Relaxed structures: Fe2Pt3Ni3

In Fe2Pt3Ni3 at 20 GPa, every Ni atom was replaced by Mn, Co or Pd. Each began in the structure of Fe2Pt3Ni3, and the atoms and the lattice relaxed at 20 GPa within its symmetry.

Fe2Pt3Co3 (Cmmm), at 20 GPa, spin-polarized, relaxed in PBE (GPAW):
{"group": "Cmmm", "cell": {"a": 7.366, "b": 7.387, "c": 3.574}, "sites": [["Co", "2c", 0, 0.5, 0.5], ["Co", "4i", 0, 0.2629, 0], ["Fe", "4g", 0.235, 0.5, 0], ["Pt", "2d", 0, 0, 0.5], ["Pt", "4f", 0.25, 0.25, 0.5]]}

Fe2Pt3Pd3 (Cmmm), at 20 GPa, spin-polarized, relaxed in PBE (GPAW):
{"group": "Cmmm", "cell": {"a": 7.578, "b": 7.61, "c": 3.787}, "sites": [["Fe", "4i", 0, 0.2496, 0], ["Pd", "2c", 0, 0.5, 0.5], ["Pd", "4g", 0.2488, 0.5, 0], ["Pt", "2d", 0, 0, 0.5], ["Pt", "4f", 0.25, 0.25, 0.5]]}
